Relaxed structures: SrZrN2

Biaxial strain was applied to SrZrN2 in the (0001) plane. Positive strain is tensile. The atoms and the rest of the lattice relaxed, so that the only stress is the imposed one.

SrZrN2 (R-3m), relaxed in vdW-DF2 (SIESTA):
{"group": "R-3m", "cell": {"a": 3.458, "c": 18.062}, "sites": [["N", "6c", 0, 0, 0.2337], ["Sr", "3a", 0, 0, 0], ["Zr", "3b", 0, 0, 0.5]]}

SrZrN2 (R-3m), +1.2% biaxial strain in the (0001) plane, relaxed in HSE06 (VASP):
{"group": "R-3m", "cell": {"a": 3.403, "c": 17.633}, "sites": [["N", "6c", 0, 0, 0.233], ["Sr", "3a", 0, 0, 0], ["Zr", "3b", 0, 0, 0.5]]}

SrZrN2 (R-3m), +1.2% biaxial strain in the (0001) plane, relaxed in PBEsol (Quantum ESPRESSO):
{"group": "R-3m", "cell": {"a": 3.387, "c": 17.518}, "sites": [["N", "6c", 0, 0, 0.2334], ["Sr", "3a", 0, 0, 0], ["Zr", "3b", 0, 0, 0.5]]}

SrZrN2 (R-3m), +1.2% biaxial strain in the (0001) plane, relaxed in r2SCAN (VASP):
{"group": "R-3m", "cell": {"a": 3.417, "c": 17.678}, "sites": [["N", "6c", 0, 0, 0.2332], ["Sr", "3a", 0, 0, 0], ["Zr", "3b", 0, 0, 0.5]]}

SrZrN2 (R-3m), +1.2% biaxial strain in the (0001) plane, relaxed in vdW-DF2 (SIESTA):
{"group": "R-3m", "cell": {"a": 3.499, "c": 17.978}, "sites": [["N", "6c", 0, 0, 0.2335], ["Sr", "3a", 0, 0, 0], ["Zr", "3b", 0, 0, 0.5]]}

SrZrN2 (R-3m), +2.4% biaxial strain in the (0001) plane, relaxed in HSE06 (VASP):
{"group": "R-3m", "cell": {"a": 3.444, "c": 17.549}, "sites": [["N", "6c", 0, 0, 0.2328], ["Sr", "3a", 0, 0, 0], ["Zr", "3b", 0, 0, 0.5]]}

SrZrN2 (R-3m), +2.4% biaxial strain in the (0001) plane, relaxed in PBEsol (Quantum ESPRESSO):
{"group": "R-3m", "cell": {"a": 3.427, "c": 17.424}, "sites": [["N", "6c", 0, 0, 0.2332], ["Sr", "3a", 0, 0, 0], ["Zr", "3b", 0, 0, 0.5]]}

SrZrN2 (R-3m), +2.4% biaxial strain in the (0001) plane, relaxed in r2SCAN (VASP):
{"group": "R-3m", "cell": {"a": 3.457, "c": 17.589}, "sites": [["N", "6c", 0, 0, 0.233], ["Sr", "3a", 0, 0, 0], ["Zr", "3b", 0, 0, 0.5]]}

SrZrN2 (R-3m), +2.4% biaxial strain in the (0001) plane, relaxed in vdW-DF2 (SIESTA):
{"group": "R-3m", "cell": {"a": 3.541, "c": 17.895}, "sites": [["N", "6c", 0, 0, 0.2334], ["Sr", "3a", 0, 0, 0], ["Zr", "3b", 0, 0, 0.5]]}

SrZrN2 (R-3m), +3.6% biaxial strain in the (0001) plane, relaxed in HSE06 (VASP):
{"group": "R-3m", "cell": {"a": 3.484, "c": 17.463}, "sites": [["N", "6c", 0, 0, 0.2325], ["Sr", "3a", 0, 0, 0], ["Zr", "3b", 0, 0, 0.5]]}

SrZrN2 (R-3m), +3.6% biaxial strain in the (0001) plane, relaxed in PBEsol (Quantum ESPRESSO):
{"group": "R-3m", "cell": {"a": 3.467, "c": 17.329}, "sites": [["N", "6c", 0, 0, 0.233], ["Sr", "3a", 0, 0, 0], ["Zr", "3b", 0, 0, 0.5]]}

SrZrN2 (R-3m), +3.6% biaxial strain in the (0001) plane, relaxed in r2SCAN (VASP):
{"group": "R-3m", "cell": {"a": 3.498, "c": 17.499}, "sites": [["N", "6c", 0, 0, 0.2328], ["Sr", "3a", 0, 0, 0], ["Zr", "3b", 0, 0, 0.5]]}

SrZrN2 (R-3m), +3.6% biaxial strain in the (0001) plane, relaxed in vdW-DF2 (SIESTA):
{"group": "R-3m", "cell": {"a": 3.582, "c": 17.809}, "sites": [["N", "6c", 0, 0, 0.2332], ["Sr", "3a", 0, 0, 0], ["Zr", "3b", 0, 0, 0.5]]}

SrZrN2 (R-3m), +3.6% biaxial strain in the (0001) plane, other dimensions held, relaxed in HSE06 (VASP):
{"group": "R-3m", "cell": {"a": 3.484, "c": 17.717}, "sites": [["N", "6c", 0, 0, 0.2323], ["Sr", "3a", 0, 0, 0], ["Zr", "3b", 0, 0, 0.5]]}

SrZrN2 (R-3m), +3.6% biaxial strain in the (0001) plane, other dimensions held, relaxed in PBEsol (Quantum ESPRESSO):
{"group": "R-3m", "cell": {"a": 3.467, "c": 17.612}, "sites": [["N", "6c", 0, 0, 0.2327], ["Sr", "3a", 0, 0, 0], ["Zr", "3b", 0, 0, 0.5]]}

SrZrN2 (R-3m), +3.6% biaxial strain in the (0001) plane, other dimensions held, relaxed in r2SCAN (VASP):
{"group": "R-3m", "cell": {"a": 3.498, "c": 17.767}, "sites": [["N", "6c", 0, 0, 0.2325], ["Sr", "3a", 0, 0, 0], ["Zr", "3b", 0, 0, 0.5]]}

SrZrN2 (R-3m), +3.6% biaxial strain in the (0001) plane, other dimensions held, relaxed in vdW-DF2 (SIESTA):
{"group": "R-3m", "cell": {"a": 3.582, "c": 18.062}, "sites": [["N", "6c", 0, 0, 0.2329], ["Sr", "3a", 0, 0, 0], ["Zr", "3b", 0, 0, 0.5]]}
